Relaxed structures: MoTiAgAl6

In MoTiAgAl6 at 7.5 GPa, every Ag atom was replaced by Ni or Ir. Each began in the structure of MoTiAgAl6, and the atoms and the lattice relaxed at 7.5 GPa within its symmetry.

MoTiAgAl6 (P2), at 7.5 GPa, relaxed in PBE (GPAW):
{"group": "P2", "cell": {"a": 4.828, "b": 6.761, "c": 4.841, "beta": 119.27}, "sites": [["Ag", "1c", 0.5, 0.8338, 0], ["Al", "2e", 0.1634, 0.1693, 0.8312], ["Al", "2e", 0.1813, 0.8365, 0.3521], ["Al", "2e", 0.3237, 0.4942, 0.1661], ["Mo", "1d", 0.5, 0.1657, 0.5], ["Ti", "1b", 0, 0.5005, 0.5]]}

MoTiAgAl6 (P2), at 7.5 GPa, relaxed in LDA (VASP):
{"group": "P2", "cell": {"a": 4.762, "b": 6.654, "c": 4.768, "beta": 119.34}, "sites": [["Ag", "1c", 0.5, 0.834, 0], ["Al", "2e", 0.1643, 0.1689, 0.8314], ["Al", "2e", 0.1809, 0.8358, 0.3522], ["Al", "2e", 0.3248, 0.4954, 0.1662], ["Mo", "1d", 0.5, 0.1658, 0.5], ["Ti", "1b", 0, 0.5, 0.5]]}

MoTiAgAl6 (P2), at 7.5 GPa, relaxed in r2SCAN (VASP):
{"group": "P2", "cell": {"a": 4.802, "b": 6.714, "c": 4.81, "beta": 119.22}, "sites": [["Ag", "1c", 0.5, 0.8339, 0], ["Al", "2e", 0.1643, 0.1685, 0.8321], ["Al", "2e", 0.1815, 0.8365, 0.3522], ["Al", "2e", 0.3236, 0.495, 0.1647], ["Mo", "1d", 0.5, 0.1662, 0.5], ["Ti", "1b", 0, 0.5, 0.5]]}

MoTiNiAl6 (P2), at 7.5 GPa, relaxed in PBE (GPAW):
{"group": "P2", "cell": {"a": 4.742, "b": 6.63, "c": 4.745, "beta": 119.27}, "sites": [["Al", "2e", 0.1771, 0.1556, 0.8431], ["Al", "2e", 0.1814, 0.8357, 0.353], ["Al", "2e", 0.329, 0.5092, 0.1561], ["Mo", "1d", 0.5, 0.1746, 0.5], ["Ni", "1c", 0.5, 0.8349, 0], ["Ti", "1b", 0, 0.4895, 0.5]]}

MoTiNiAl6 (P2), at 7.5 GPa, relaxed in LDA (VASP):
{"group": "P2", "cell": {"a": 4.673, "b": 6.537, "c": 4.675, "beta": 119.36}, "sites": [["Al", "2e", 0.1557, 0.4896, 0.3296], ["Al", "2e", 0.1567, 0.8449, 0.8222], ["Al", "2e", 0.3542, 0.1649, 0.1814], ["Mo", "1d", 0.5, 0.8251, 0.5], ["Ni", "1b", 0, 0.1649, 0.5], ["Ti", "1c", 0.5, 0.5112, 0]]}

MoTiNiAl6 (P2), at 7.5 GPa, relaxed in r2SCAN (VASP):
{"group": "P2", "cell": {"a": 4.708, "b": 6.595, "c": 4.71, "beta": 119.17}, "sites": [["Al", "2e", 0.1779, 0.1549, 0.8441], ["Al", "2e", 0.1811, 0.8357, 0.3518], ["Al", "2e", 0.3286, 0.5098, 0.1546], ["Mo", "1d", 0.5, 0.1746, 0.5], ["Ni", "1c", 0.5, 0.8354, 0], ["Ti", "1b", 0, 0.489, 0.5]]}

MoTiIrAl6 (P2), at 7.5 GPa, relaxed in PBE (GPAW):
{"group": "P2", "cell": {"a": 4.741, "b": 6.711, "c": 4.759, "beta": 119.55}, "sites": [["Al", "2e", 0.1667, 0.4931, 0.8431], ["Al", "2e", 0.1682, 0.1642, 0.3427], ["Al", "2e", 0.332, 0.8412, 0.1576], ["Ir", "1c", 0.5, 0.168, 0], ["Mo", "1b", 0, 0.8229, 0.5], ["Ti", "1d", 0.5, 0.5122, 0.5]]}

MoTiIrAl6 (P2), at 7.5 GPa, relaxed in LDA (VASP):
{"group": "P2", "cell": {"a": 4.674, "b": 6.628, "c": 4.686, "beta": 119.44}, "sites": [["Al", "2e", 0.167, 0.4928, 0.8432], ["Al", "2e", 0.1689, 0.1648, 0.3429], ["Al", "2e", 0.3325, 0.8407, 0.1579], ["Ir", "1c", 0.5, 0.168, 0], ["Mo", "1b", 0, 0.8228, 0.5], ["Ti", "1d", 0.5, 0.5125, 0.5]]}

MoTiIrAl6 (P2), at 7.5 GPa, relaxed in r2SCAN (VASP):
{"group": "P2", "cell": {"a": 4.708, "b": 6.679, "c": 4.728, "beta": 119.5}, "sites": [["Al", "2e", 0.1677, 0.1641, 0.3419], ["Al", "2e", 0.1678, 0.4925, 0.8451], ["Al", "2e", 0.3315, 0.8416, 0.1563], ["Ir", "1c", 0.5, 0.1677, 0], ["Mo", "1b", 0, 0.8226, 0.5], ["Ti", "1d", 0.5, 0.5133, 0.5]]}
